Computed properties of InGaPoSe2 (Cc)

This crystal was derived from In2SSe2 (I41md) by replacing 50% of the In by Ga in an ordered pattern, then replacing S by Po.

Our DFT code relaxed the cell in PBEsol, with our DFT code's soft PAW datasets, plane waves to 600 eV, Gaussian smearing of 0.02 eV. That geometry also served for the hybrid HSE06 (our DFT code).

Computing times, on virtual CPUs of a shared AMD EPYC server
Method | k-points | One run
PBEsol (our DFT code) | 5×5×5 | 2.8 min on 2 CPUs
r2SCAN (our DFT code) | 5×5×5 | 1.9 min on 2 CPUs
mTASK (VASP) | 5×5×5 | not given
HSE06 (our DFT code) | 3×3×3 | 1.9 min on 4 CPUs
DSH (VASP) | 3×3×3 | not given
One run is the wall time to compute the 10-atom cell from scratch, at fixed geometry with those k-points, plus any analysis of its bands, orbitals and charges, which differs between methods. One run of DSH (VASP) leaves out the run for its permittivity.

Spin-orbit coupling splits the 6p bands of Po by 2 eV or more, so the gaps, masses and densities of states of a method without it are rough.

The crystal is monoclinic (Cc). Its primitive cell in JSON:
{"lattice_angstrom": [[-3.6455, 3.6455, 5.2828], [3.9437, -3.9437, 5.6029], [3.6371, 3.9354, -5.4428]], "species": ["Po", "Po", "Se", "Se", "Se", "Se", "Ga", "Ga", "In", "In"], "fractional": [[0.5931, 0.6264, 0.042], [0.3011, 0.8345, 0.458], [0.4858, 0.2212, 0.2548], [0.981, 0.2164, 0.2452], [0.0008, 0.2313, 0.7505], [0.0004, 0.7309, 0.7495], [0.2195, 0.9972, 0.2065], [0.763, 0.0408, 0.2935], [0.7647, 0.9876, 0.7492], [0.7655, 0.4885, 0.7508]]}

Band gap (eV): PBEsol gives 1.04, HSE06 gives 1.85
Formation energy (eV/atom): PBEsol gives −0.394
Volume per atom (Å³): PBEsol gives 31.24
Bulk modulus (GPa): PBEsol gives 18

In PBEsol the gap is direct; the valence edge is mainly Po p and Se p. r2SCAN in our DFT code disagrees on the formation energy, giving −0.571 eV/atom. mTASK in the program VASP disagrees on the band gap, giving 2.33 eV.

At 0 K, PBEsol finds no imaginary vibration at the zone centre.